Relaxed structures: HfVF6

One point defect at a time was put into HfVF6: F vacancy; Hf vacancy. The perfect cell has 32 atoms. Its lattice was held, and the atoms relaxed.

HfVF6 (Fm-3m), spin-polarized, relaxed in HSE06 (our DFT code):
{"group": "Fm-3m", "cell": {"a": 8.157}, "sites": [["F", "24e", 0, 0, 0.2453], ["Hf", "4a", 0, 0, 0], ["V", "4b", 0, 0, 0.5]]}

HfVF6 (Fm-3m), spin-polarized, relaxed in r2SCAN+D3(BJ)-ATM (our DFT code):
{"group": "Fm-3m", "cell": {"a": 8.113}, "sites": [["F", "24e", 0, 0, 0.2464], ["Hf", "4a", 0, 0, 0], ["V", "4b", 0, 0, 0.5]]}

A neutral F vacancy in HfVF6 (Fm-3m), 32-atom cell, spin-polarized, relaxed in HSE06 (our DFT code):
{"group": "P4mm", "cell": {"a": 8.157, "c": 8.157}, "sites": [["F", "1a", 0, 0, 0.2465], ["F", "1a", 0, 0, 0.7562], ["F", "1b", 0.5, 0.5, 0.7532], ["F", "2c", 0, 0.5, 0.2549], ["F", "2c", 0, 0.5, 0.7459], ["F", "4e", 0, 0.2454, 0.0009], ["F", "4e", 0, 0.2547, 0.5018], ["F", "4f", 0.2452, 0.5, 0.4943], ["F", "4f", 0.2558, 0.5, 0.006], ["Hf", "1a", 0, 0, 0.0014], ["Hf", "1b", 0.5, 0.5, 0.9982], ["Hf", "2c", 0, 0.5, 0.5], ["V", "1a", 0, 0, 0.5015], ["V", "1b", 0.5, 0.5, 0.4787], ["V", "2c", 0, 0.5, 0.0014]]}

A neutral F vacancy in HfVF6 (Fm-3m), 32-atom cell, spin-polarized, relaxed in PBEsol (Quantum ESPRESSO):
{"group": "P4mm", "cell": {"a": 8.072, "c": 8.072}, "sites": [["F", "1a", 0, 0, 0.2496], ["F", "1a", 0, 0, 0.7549], ["F", "1b", 0.5, 0.5, 0.7537], ["F", "2c", 0, 0.5, 0.2526], ["F", "2c", 0, 0.5, 0.7484], ["F", "4e", 0, 0.2476, 0.0017], ["F", "4e", 0, 0.2525, 0.5026], ["F", "4f", 0.2473, 0.5, 0.4912], ["F", "4f", 0.2535, 0.5, 0.0073], ["Hf", "1a", 0, 0, 0.0023], ["Hf", "1b", 0.5, 0.5, 0.9983], ["Hf", "2c", 0, 0.5, 0.5001], ["V", "1a", 0, 0, 0.5024], ["V", "1b", 0.5, 0.5, 0.4733], ["V", "2c", 0, 0.5, 0.0019]]}

A neutral F vacancy in HfVF6 (Fm-3m), 32-atom cell, spin-polarized, relaxed in r2SCAN (our DFT code):
{"group": "P4mm", "cell": {"a": 8.125, "c": 8.125}, "sites": [["F", "1a", 0, 0, 0.248], ["F", "1a", 0, 0, 0.7558], ["F", "1b", 0.5, 0.5, 0.7518], ["F", "2c", 0, 0.5, 0.2542], ["F", "2c", 0, 0.5, 0.7472], ["F", "4e", 0, 0.2463, 0.0014], ["F", "4e", 0, 0.2538, 0.5022], ["F", "4f", 0.2461, 0.5, 0.4944], ["F", "4f", 0.2548, 0.5, 0.0052], ["Hf", "1a", 0, 0, 0.0019], ["Hf", "1b", 0.5, 0.5, 0.9973], ["Hf", "2c", 0, 0.5, 0.5004], ["V", "1a", 0, 0, 0.502], ["V", "1b", 0.5, 0.5, 0.4756], ["V", "2c", 0, 0.5, 0.0016]]}

A neutral F vacancy in HfVF6 (Fm-3m), 32-atom cell, spin-polarized, relaxed in r2SCAN+D3(BJ)-ATM (our DFT code):
{"group": "P4mm", "cell": {"a": 8.113, "c": 8.113}, "sites": [["F", "1a", 0, 0, 0.2481], ["F", "1a", 0, 0, 0.7556], ["F", "1b", 0.5, 0.5, 0.7518], ["F", "2c", 0, 0.5, 0.2541], ["F", "2c", 0, 0.5, 0.7474], ["F", "4e", 0, 0.2465, 0.0014], ["F", "4e", 0, 0.2536, 0.5023], ["F", "4f", 0.2463, 0.5, 0.4942], ["F", "4f", 0.2546, 0.5, 0.0054], ["Hf", "1a", 0, 0, 0.0019], ["Hf", "1b", 0.5, 0.5, 0.9977], ["Hf", "2c", 0, 0.5, 0.5004], ["V", "1a", 0, 0, 0.502], ["V", "1b", 0.5, 0.5, 0.4748], ["V", "2c", 0, 0.5, 0.0017]]}
